Relaxed structures: CuIn2S4

In CuIn2S4, a fraction x of the Cu atoms was replaced by Mg. Every composition used one cell of 14 atoms with 2 of these sites, and the atoms and the lattice relaxed.

CuIn2S4 (Fd-3m), relaxed in PBEsol (VASP):
{"group": "Fd-3m", "origin": 2, "cell": {"a": 10.446}, "sites": [["Cu", "8b", 0.125, 0.125, 0.625], ["In", "16c", 0, 0, 0], ["S", "32e", 0.0006, 0.0006, 0.2494]]}
